Crystal record: Nb2Ge3C5 (R3m)

Nb2Ge3C5 was derived from Nb2Si3C5 (R3m; itself made from SiC by substitution) by replacing Si by Ge.

The geometry is from PBEsol (Quantum ESPRESSO, 80 Ry cutoff) under symmetry constraints. Values from the machine-learned potential PET-OMAD-S follow a separate relaxation.

Computing times, on virtual CPUs of a shared server
Method | k-points | One run
PBEsol (Quantum ESPRESSO) | 12×12×12 | 3.9 min on 16 CPUs
LAK (VASP) | 12×12×12 | not given
PET-OMAD-S | n/a | under 1 s on 1 CPU
One run is the wall time to compute the 10-atom cell from scratch, at fixed geometry with those k-points, plus any analysis of its bands, orbitals and charges, which differs between methods.

The density of states is a broadened average over interpolated bands, and can be 20% or more from the value at the Fermi level itself. The formation energy's elemental references include diamond-cubic C.

The crystal is trigonal (R3m). Its primitive cell in fractional coordinates:
a, b, c = 3.263, 3.263, 14.076 Å; α, β, γ = 96.66°, 96.66°, 60°
C 0.1296 0.1296 0.3889
C 0.3998 0.3998 0.1995
C 0.5993 0.5993 0.798
C 0.8683 0.8683 0.6049
C 0.0026 0.0026 0.0078
Ge 0.0816 0.0816 0.2449
Ge 0.3514 0.3514 0.0542
Ge 0.5492 0.5492 0.6476
Nb 0.8166 0.8166 0.4499
Nb 0.9515 0.9515 0.8544

Method | Formation energy (eV/atom) | Volume per atom (Å³) | Bulk modulus (GPa) | Density of states at E_F (states/eV per atom)
PBEsol | 0.408 | 12.86 | n/a | 0.36
PET-OMAD-S | 0.393 | 12.84 | 177 | n/a

It has no band gap in PBEsol, and the states at the Fermi level are mainly Nb d.

At 0 K, PET-OMAD-S finds no imaginary vibration in a supercell of 40 atoms. In PBEsol it is unstable against its elements.